Gd2Cr15Fe2 (R-3m)

The starting structure is that of Nd2Fe15Co2 (R-3m), with Nd replaced by Gd, Co replaced by Fe, and Fe replaced by Cr.

Method
VASP relaxed the atoms and the lattice in PBE+U, with PBE PAW potentials (Cr_pv, Fe_pv, Gd), a 520 eV cutoff, Gaussian smearing of 0.1 eV, U = 6 eV on Gd f and 4×4×4 k-points along the computed cell's own vectors. The spins are collinear and spin–orbit coupling is left out, so no moment has an orbital part. An atom's moment is the part within a sphere round it, so the atoms' moments needn't add up to the cell's. In a test, such moments on V to Ni lay typically 0.2 to 0.4 μB from measured ordered moments. In a test, a search of spin orders like the one below ended with antiparallel spins for three in four known antiferromagnets, and with parallel ones for seven in eight ferromagnets.

Computing times, on virtual CPUs of a shared Intel Xeon server
Method | k-points | Work | Runs | Total CPU time
PBE+U (VASP) | 4×4×4 | 1 cell of 19 atoms, relaxed | 11 | 11 h
A total includes any relaxation, mostly from another method's geometry, and further runs for band edges, spin states, other properties or references, whose cells and meshes can differ.

The PBE+U formation energy is against the pure elements, each relaxed by the same method, and has no fitted corrections. In a test on known compounds, such values lay typically 0.05 eV per atom from measured enthalpies, and over 0.18 in one case of ten.

Structure
The crystal is trigonal (R-3m). Its 19-atom cell in JSON:
{"lattice_angstrom": [[4.1702, 2.4077, 4.3053], [-4.1702, 2.4077, 4.3053], [0.0, -4.8154, 4.3053]], "species": ["Cr", "Cr", "Cr", "Cr", "Cr", "Cr", "Cr", "Cr", "Cr", "Cr", "Cr", "Cr", "Cr", "Cr", "Cr", "Fe", "Fe", "Gd", "Gd"], "fractional": [[0.0, 0.0, 0.5], [0.0, 0.5, 0.0], [0.5, 0.0, 0.0], [0.2898, 0.7102, 0.0], [0.7102, 0.0, 0.2898], [0.0, 0.2898, 0.7102], [0.2898, 0.0, 0.7102], [0.0, 0.7102, 0.2898], [0.7102, 0.2898, 0.0], [0.3402, 0.3402, 0.838], [0.3402, 0.838, 0.3402], [0.838, 0.3402, 0.3402], [0.6598, 0.6598, 0.162], [0.6598, 0.162, 0.6598], [0.162, 0.6598, 0.6598], [0.9101, 0.9101, 0.9101], [0.0899, 0.0899, 0.0899], [0.663, 0.663, 0.663], [0.337, 0.337, 0.337]]}

Spin moments in μB, in the same order of atoms:
PBE+U: −0.06 −0.06 −0.06 0.27 0.27 0.27 0.27 0.27 0.27 −0.09 −0.09 −0.09 −0.09 −0.09 −0.09 1.70 1.70 6.93 6.93

Results
Net spin moment of the 19-atom cell: PBE+U gives 18.95 μB
Formation energy: PBE+U gives 0.285 eV/atom
Volume: PBE+U gives 13.65 Å³ per atom

In PBE+U the state given has parallel spins, and no gap or one of under 0.1 eV. Its spins started with sizes of 3 μB on Cr, 3 μB on Fe and 7 μB on Gd. The crystal was first relaxed from a start with the spin of Gd opposed to those of the 3d metals, and two other patterns of signs were then tried at that geometry. The lower lay 4 meV per atom of Fe or Gd below the first state, so it was relaxed in its turn and is the one given. The first had antiparallel spins that don't cancel, with a net moment of 9.75 μB for this cell. So small a difference leaves the true order open. The relaxation kept the symmetry of the atoms and their starting spins. Any distortions of under 0.02 Å were then averaged out.

As the formation energy is positive, the crystal is unstable against its elements in this method.